Computed properties of Sc4SiPS2 (I4/mmm)

Sc4SiPS2 was built from Sc4SiPS2 (I-4m2) by rearranging the P and S atoms into a pattern of space group I4/mmm.

GPAW relaxed the cell in PBEsol, with GPAW's PBE PAW data sets, plane waves to 450 eV, Gaussian smearing of 0.1 eV. That geometry also served for mTASK (VASP). A copy was also relaxed with the machine-learned potential PET-MAD-S 1.6 and r2SCAN (VASP).

Computing times, on virtual CPUs of a shared Intel Xeon server
Method | k-points | One run
PBEsol (GPAW) | 9×9×9 | 5.1 min on 6 CPUs
r2SCAN (VASP) | 9×9×9 | not given
mTASK (VASP) | 9×9×9 | not given
RPA@r2SCAN (VASP) | n/a | not given
PET-MAD-S 1.6 | n/a | under 1 s on 1 CPU
One run is the wall time to compute the 8-atom cell from scratch, at fixed geometry with those k-points, plus any analysis of its bands, orbitals and charges, which differs between methods. The RPA's time for a cell covers about twenty starts of its program, on the primitive cell and several k-meshes, which count as one run.

The formation energy's elemental references include orthorhombic P and the S8 molecule. mTASK is a more strongly nonlocal form of the meta-GGA TASK, made for the gaps of low-dimensional materials. The density of states is a broadened average over interpolated bands, and can be 20% or more from the value at the Fermi level itself. The k-mesh alone can make changes of about 3% in the density of states, so its trend here is hardly resolved.

The crystal is tetragonal (I4/mmm). Its primitive cell in extended XYZ format, in Å:
8
Lattice="2.6206 2.6206 5.2301 2.6206 -2.6206 5.2301 5.2413 0 0" pbc="T T T"
Si 0 0 0
S 2.621 0 2.615
S 7.862 0 7.845
P 5.241 0 5.23
Sc 5.241 0 2.645
Sc 5.241 0 7.815
Sc 2.621 0 0
Sc 2.621 0 5.23

Property | Method and value
Formation energy (eV/atom) | PBEsol gives −1.615, PET-MAD-S 1.6 gives −1.697, r2SCAN gives −1.716
Volume per atom (Å³) | PBEsol gives 17.96, PET-MAD-S 1.6 gives 18.75, r2SCAN gives 18.74
Bulk modulus (GPa) | PET-MAD-S 1.6 gives 91
Density of states at E_F (states/eV per atom) | PBEsol gives 0.28, r2SCAN gives 0.26, mTASK gives 0.22

It has no band gap in PBEsol, and the states at the Fermi level are mainly Sc d.

At 0 K, PET-MAD-S 1.6 finds no imaginary vibration in a supercell of 64 atoms. The RPA's numerical error is about 5 meV per atom in a crystal with a clear gap and 15 in one without, or at times three times that, so it doesn't resolve smaller differences. In RPA@r2SCAN (VASP), at the PBEsol geometry and so with some strain energy, this crystal's formation energy from the elements is −1.665 eV/atom.